Trigonal Y3PtCd2 from first principles

Y3PtCd2 was built from Y3PtZn2 (P-3m1) by replacing Zn by Cd.

Structure relaxed by r2SCAN in the program VASP. Also run on that structure: the hybrid HSE06 (VASP). Relaxed separately: PBEsol (GPAW) and the machine-learned potential SevenNet-0.

Computing times, on virtual CPUs of a shared Intel Xeon server
Method | k-points | One run
r2SCAN (VASP) | 10×10×7 | not given
r2SCAN (GPAW) | 10×10×7 | 2.5 min on 8 CPUs
PBEsol (GPAW) | 10×10×7 | 3.1 min on 2 CPUs
TASK (VASP) | 10×10×7 | not given
LAK (VASP) | 10×10×7 | not given
HSE06 (VASP) | 8×8×6 | not given
SevenNet-0 | n/a | under 1 s on 1 CPU
One run is the wall time to compute the 6-atom cell from scratch, at fixed geometry with those k-points, plus any analysis of its bands, orbitals and charges, which differs between methods. HSE06 (VASP) takes its exact exchange from every second k-point along each axis.

HSE06 tends to make a metal's bands too wide and its moments too large, so a GGA is often nearer to measurement. The density of states is a broadened average over interpolated bands, and can be 20% or more from the value at the Fermi level itself. The k-mesh alone can make changes of about 3% in the density of states, so its trend here is hardly resolved.

Method | Formation energy (eV/atom) | Volume per atom (Å³) | Bulk modulus (GPa) | Density of states at E_F (states/eV per atom)
r2SCAN | −0.692 | 24.02 | n/a | 0.55
HSE06 | n/a | n/a | n/a | 0.46
PBEsol | −0.626 | 23.13 | n/a | 0.61
SevenNet-0 | −0.626 | 24.54 | 75 | n/a

It has no band gap in r2SCAN. It has none in HSE06 either.

At 0 K, SevenNet-0 finds it unstable, with imaginary vibration at the zone centre (down to 36i cm⁻¹).

The crystal is trigonal (P-3m1). Its primitive cell in extended XYZ format, in Å:
6
Lattice="5.1232 0 0 -2.5616 4.4369 0 0 0 6.3413" pbc="T T T"
Cd 0 2.958 5.447
Cd 2.562 1.479 0.894
Y 0 0 0
Y 0 2.958 2.263
Y 2.562 1.479 4.079
Pt 0 0 3.171